Computed properties of KInSe2 (I4/mcm)

KInSe2 was modelled from TlInSe2 (I4/mcm) by replacing Tl by K.

We optimised the atoms and lattice with plane-wave PBEsol in VASP, keeping the symmetry. We then ran the hybrid HSE06@PBE (GPAW) on the result. For comparison we relaxed it with the machine-learned potential PET-OMAD-S.

Computing times, on virtual CPUs of a shared Intel Xeon server
Method | k-points | One run
PBEsol (VASP) | 5×5×5 | not given
SCAN (GPAW) | 5×5×5 | 4 min on 2 CPUs
HSE06@PBE (GPAW) | 3×3×3 | 1.7 min on 2 CPUs
PET-OMAD-S | n/a | under 1 s on 1 CPU
One run is the wall time to compute the 8-atom cell from scratch, at fixed geometry with those k-points, plus any analysis of its bands, orbitals and charges, which differs between methods.

For the thermal conductivity, force constants were fitted to randomly displaced supercells, with k-meshes of their own, for the phonons' Boltzmann equation with three-phonon, four-phonon and isotope scattering. The crystal is perfect, ordered and at its 0 K volume, and conduction by electrons is left out. With PBEsol, half of 51 measured crystals came within a fifth and nine in ten within a factor of 1.7, not counting the softest and most anharmonic, for which no value is given. Heat that tunnels between modes is added, by Wigner's formula. A learned potential lacks long-range dipole forces, and is typically 10 to 25% from DFT.

The crystal is tetragonal (I4/mcm). Its primitive cell in extended XYZ format, in Å:
8
Lattice="-4.0126 4.0126 3.4488 4.0126 -4.0126 3.4488 4.0126 4.0126 -3.4488" pbc="T T T"
Se 2.617 1.396 3.449
Se -1.396 2.617 3.449
Se 1.396 2.617 0
Se 5.408 1.396 0
In 4.013 0 1.724
In 0 4.013 1.724
K 0 0 5.173
K 0 0 1.724

Band gap (eV): PBEsol gives 1.67, HSE06@PBE gives 2.58
Formation energy (eV/atom): PBEsol gives −0.884, PET-OMAD-S gives −0.885
Volume per atom (Å³): PBEsol gives 27.76, PET-OMAD-S gives 27.64
Mean lattice thermal conductivity at 300 K (W/(m K)): PBEsol gives 1.78, PET-OMAD-S gives 1.65

In PBEsol the gap is indirect; the valence edge is mainly Se p; the conduction edge is mainly Se p, Se s and In s.

At 0 K, PBEsol finds no imaginary vibration at the zone centre.